Relaxed structures: ScPtGa

In ScPtGa, every Pt atom was replaced by Rh or Ir. Each began in the structure of ScPtGa, and the atoms and the lattice relaxed within its symmetry.

ScPtGa (P-6m2), relaxed in LDA (GPAW):
{"group": "P-6m2", "cell": {"a": 4.335, "c": 2.992}, "sites": [["Ga", "1f", "2/3", "1/3", 0.5], ["Pt", "1d", "1/3", "2/3", 0.5], ["Sc", "1a", 0, 0, 0]]}

ScPtGa (P-6m2), relaxed in mBEEF (VASP):
{"group": "P-6m2", "cell": {"a": 4.307, "c": 3.2}, "sites": [["Ga", "1f", "2/3", "1/3", 0.5], ["Pt", "1d", "1/3", "2/3", 0.5], ["Sc", "1a", 0, 0, 0]]}

ScPtGa (P-6m2), relaxed in LAK (VASP):
{"group": "P-6m2", "cell": {"a": 4.38, "c": 3.26}, "sites": [["Ga", "1f", "2/3", "1/3", 0.5], ["Pt", "1d", "1/3", "2/3", 0.5], ["Sc", "1a", 0, 0, 0]]}

ScPtGa (P-6m2), relaxed in HSE06 (our DFT code):
{"group": "P-6m2", "cell": {"a": 4.357, "c": 3.174}, "sites": [["Ga", "1f", "2/3", "1/3", 0.5], ["Pt", "1d", "1/3", "2/3", 0.5], ["Sc", "1a", 0, 0, 0]]}

ScPtGa (P-6m2), relaxed in HSEsol+SOC (our DFT code):
{"group": "P-6m2", "cell": {"a": 4.353, "c": 3.026}, "sites": [["Ga", "1f", "2/3", "1/3", 0.5], ["Pt", "1d", "1/3", "2/3", 0.5], ["Sc", "1a", 0, 0, 0]]}

ScRhGa (P-6m2), relaxed in PBEsol (our DFT code):
{"group": "P-6m2", "cell": {"a": 4.314, "c": 3.036}, "sites": [["Ga", "1f", "2/3", "1/3", 0.5], ["Rh", "1d", "1/3", "2/3", 0.5], ["Sc", "1a", 0, 0, 0]]}

ScRhGa (P-6m2), relaxed in LDA (GPAW):
{"group": "P-6m2", "cell": {"a": 4.278, "c": 3.006}, "sites": [["Ga", "1f", "2/3", "1/3", 0.5], ["Rh", "1d", "1/3", "2/3", 0.5], ["Sc", "1a", 0, 0, 0]]}

ScRhGa (P-6m2), relaxed in mBEEF (VASP):
{"group": "P-6m2", "cell": {"a": 4.326, "c": 3.09}, "sites": [["Ga", "1f", "2/3", "1/3", 0.5], ["Rh", "1d", "1/3", "2/3", 0.5], ["Sc", "1a", 0, 0, 0]]}

ScRhGa (P-6m2), relaxed in LAK (VASP):
{"group": "P-6m2", "cell": {"a": 4.395, "c": 3.13}, "sites": [["Ga", "1f", "2/3", "1/3", 0.5], ["Rh", "1d", "1/3", "2/3", 0.5], ["Sc", "1a", 0, 0, 0]]}

ScRhGa (P-6m2), relaxed in HSE06 (our DFT code):
{"group": "P-6m2", "cell": {"a": 4.339, "c": 3.069}, "sites": [["Ga", "1f", "2/3", "1/3", 0.5], ["Rh", "1d", "1/3", "2/3", 0.5], ["Sc", "1a", 0, 0, 0]]}

ScRhGa (P-6m2), relaxed in HSEsol+SOC (our DFT code):
{"group": "P-6m2", "cell": {"a": 4.304, "c": 3.034}, "sites": [["Ga", "1f", "2/3", "1/3", 0.5], ["Rh", "1d", "1/3", "2/3", 0.5], ["Sc", "1a", 0, 0, 0]]}

ScIrGa (P-6m2), relaxed in PBEsol (our DFT code):
{"group": "P-6m2", "cell": {"a": 4.323, "c": 3.031}, "sites": [["Ga", "1f", "2/3", "1/3", 0.5], ["Ir", "1d", "1/3", "2/3", 0.5], ["Sc", "1a", 0, 0, 0]]}

ScIrGa (P-6m2), relaxed in LDA (GPAW):
{"group": "P-6m2", "cell": {"a": 4.293, "c": 2.995}, "sites": [["Ga", "1f", "2/3", "1/3", 0.5], ["Ir", "1d", "1/3", "2/3", 0.5], ["Sc", "1a", 0, 0, 0]]}

ScIrGa (P-6m2), relaxed in mBEEF (VASP):
{"group": "P-6m2", "cell": {"a": 4.32, "c": 3.06}, "sites": [["Ga", "1f", "2/3", "1/3", 0.5], ["Ir", "1d", "1/3", "2/3", 0.5], ["Sc", "1a", 0, 0, 0]]}

ScIrGa (P-6m2), relaxed in LAK (VASP):
{"group": "P-6m2", "cell": {"a": 4.371, "c": 3.134}, "sites": [["Ga", "1f", "2/3", "1/3", 0.5], ["Ir", "1d", "1/3", "2/3", 0.5], ["Sc", "1a", 0, 0, 0]]}

ScIrGa (P-6m2), relaxed in HSE06 (our DFT code):
{"group": "P-6m2", "cell": {"a": 4.341, "c": 3.065}, "sites": [["Ga", "1f", "2/3", "1/3", 0.5], ["Ir", "1d", "1/3", "2/3", 0.5], ["Sc", "1a", 0, 0, 0]]}

ScIrGa (P-6m2), relaxed in HSEsol+SOC (our DFT code):
{"group": "P-6m2", "cell": {"a": 4.309, "c": 3.033}, "sites": [["Ga", "1f", "2/3", "1/3", 0.5], ["Ir", "1d", "1/3", "2/3", 0.5], ["Sc", "1a", 0, 0, 0]]}
